Relaxed structures: Sc2Co3Si

Films of Sc2Co3Si with (10-10) faces were cut to different thicknesses. Each has the bulk's composition, and bare surfaces. The in-plane lattice was held at the bulk's, and all atoms relaxed.

Sc2Co3Si (P63/mmc), relaxed in PBEsol:
{"group": "P6_3/mmc", "cell": {"a": 4.951, "c": 7.391}, "sites": [["Co", "6h", 0.1711, 0.3422, 0.75], ["Sc", "4f", "1/3", "2/3", 0.0619], ["Si", "2a", 0, 0, 0]]}

The (10-10) surface of Sc2Co3Si (P63/mmc), 4.3 Å film, spin-polarized, relaxed in PBEsol:
12
Lattice="4.9506 0 0 0 7.3912 0 0 0 15.9343" pbc="T T F"
Co 2.475 1.848 6.415
Sc 0 0.25 6.465
Sc 0 3.446 6.465
Co 1.146 5.543 7.633
Co 3.804 5.543 7.633
Si 2.475 0 7.967
Si 2.475 3.696 7.967
Co 1.146 1.848 8.302
Co 3.804 1.848 8.302
Sc 0 3.945 9.469
Co 2.475 5.543 9.52
Sc 0 7.142 9.469

The (10-10) surface of Sc2Co3Si (P63/mmc), 8.6 Å film, spin-polarized, relaxed in PBEsol:
24
Lattice="4.9506 0 0 0 7.3912 0 0 0 20.2215" pbc="T T F"
Sc 0 0.333 6.498
Co 2.475 1.848 6.505
Sc 0 3.363 6.498
Co 1.163 5.543 7.463
Co 3.788 5.543 7.463
Si 2.475 0.007 7.9
Si 2.475 3.688 7.9
Co 1.202 1.848 8.615
Co 3.749 1.848 8.615
Sc 0 4.14 9.422
Sc 0 6.947 9.422
Co 2.475 5.543 9.502
Co 0 1.848 10.72
Sc 2.475 0.445 10.799
Sc 2.475 3.251 10.799
Co 1.274 5.543 11.607
Co 3.677 5.543 11.607
Si 0 3.703 12.321
Si 0 7.384 12.321
Co 1.313 1.848 12.758
Co 3.638 1.848 12.758
Sc 2.475 4.028 13.724
Co 0 5.543 13.716
Sc 2.475 7.058 13.724

The (10-10) surface of Sc2Co3Si (P63/mmc), 12.9 Å film, relaxed in PBEsol:
36
Lattice="4.9506 0 0 0 7.3912 0 0 0 24.5088" pbc="T T F"
Sc 0 0.327 6.5
Co 2.475 1.848 6.532
Sc 0 3.369 6.5
Co 1.168 5.543 7.446
Co 3.783 5.543 7.446
Si 2.475 0.01 7.91
Si 2.475 3.686 7.91
Co 1.202 1.848 8.641
Co 3.749 1.848 8.641
Sc 0 4.135 9.407
Sc 0 6.952 9.407
Co 2.475 5.543 9.489
Sc 2.475 0.465 10.816
Co 0 1.848 10.761
Sc 2.475 3.231 10.816
Co 1.264 5.543 11.542
Co 3.687 5.543 11.542
Si 0 0 12.254
Si 0 3.696 12.254
Co 1.264 1.848 12.967
Co 3.687 1.848 12.967
Sc 2.475 4.161 13.693
Co 0 5.543 13.748
Sc 2.475 6.926 13.693
Co 2.475 1.848 15.02
Sc 0 0.439 15.102
Sc 0 3.256 15.102
Co 1.202 5.543 15.868
Co 3.749 5.543 15.868
Si 2.475 3.705 16.598
Si 2.475 7.382 16.598
Co 1.168 1.848 17.063
Co 3.783 1.848 17.063
Sc 0 4.023 18.008
Co 2.475 5.543 17.976
Sc 0 7.064 18.008
